Relaxed structures: WRh3

Films of WRh3 with (0001) faces were cut to different thicknesses. Each has the bulk's composition, and bare surfaces. The in-plane lattice was held at the bulk's, and all atoms relaxed.

WRh3 (P63/mmc), relaxed in PBEsol (GPAW):
{"group": "P6_3/mmc", "cell": {"a": 5.45, "c": 4.337}, "sites": [["Rh", "6h", 0.1667, 0.3335, 0.25], ["W", "2d", "1/3", "2/3", 0.75]]}

The (0001) surface of WRh3 (P63/mmc), 4.3 Å film, relaxed in PBEsol (GPAW):
8
Lattice="5.4499 0 0 -2.7249 4.7197 0 0 0 15.1643" pbc="T T F"
Rh 0 1.602 6.509
Rh -1.338 3.919 6.509
Rh 1.338 3.919 6.509
W 2.725 1.573 6.676
W 0 3.146 8.489
Rh 1.387 0.801 8.655
Rh 4.063 0.801 8.655
Rh 2.725 3.118 8.655

The (0001) surface of WRh3 (P63/mmc), 6.5 Å film, relaxed in PBEsol (GPAW):
12
Lattice="5.4499 0 0 -2.7249 4.7197 0 0 0 17.3287" pbc="T T F"
Rh 0 1.623 6.523
Rh -1.319 3.908 6.523
Rh 1.319 3.908 6.523
W 2.725 1.573 6.62
Rh 1.337 0.772 8.664
Rh 4.113 0.772 8.664
W 0 3.146 8.664
Rh 2.725 3.176 8.664
W 2.725 1.573 10.709
Rh 0 1.623 10.806
Rh -1.319 3.908 10.806
Rh 1.319 3.908 10.806

The (0001) surface of WRh3 (P63/mmc), 8.7 Å film, relaxed in PBEsol (GPAW):
16
Lattice="5.4499 0 0 -2.7249 4.7197 0 0 0 19.493" pbc="T T F"
Rh 0 1.62 6.507
Rh -1.322 3.91 6.507
Rh 1.322 3.91 6.507
W 2.725 1.573 6.63
W 0 3.146 8.602
Rh 1.35 0.78 8.655
Rh 4.1 0.78 8.655
Rh 2.725 3.161 8.655
Rh 0 1.559 10.838
Rh -1.375 3.94 10.838
Rh 1.375 3.94 10.838
W 2.725 1.573 10.891
W 0 3.146 12.863
Rh 1.403 0.81 12.986
Rh 4.047 0.81 12.986
Rh 2.725 3.099 12.986

The (0001) surface of WRh3 (P63/mmc), 10.8 Å film, relaxed in PBEsol (GPAW):
20
Lattice="5.4499 0 0 -2.7249 4.7197 0 0 0 21.6573" pbc="T T F"
Rh 0 1.619 6.507
Rh -1.323 3.91 6.507
Rh 1.323 3.91 6.507
W 2.725 1.573 6.627
W 0 3.146 8.588
Rh 1.348 0.778 8.663
Rh 4.102 0.778 8.663
Rh 2.725 3.163 8.663
Rh 0 1.579 10.829
W 2.725 1.573 10.829
Rh -1.357 3.93 10.829
Rh 1.357 3.93 10.829
Rh 1.348 0.778 12.994
Rh 4.102 0.778 12.994
Rh 2.725 3.163 12.994
W 0 3.146 13.069
W 2.725 1.573 15.03
Rh 0 1.619 15.151
Rh -1.323 3.91 15.151
Rh 1.323 3.91 15.151
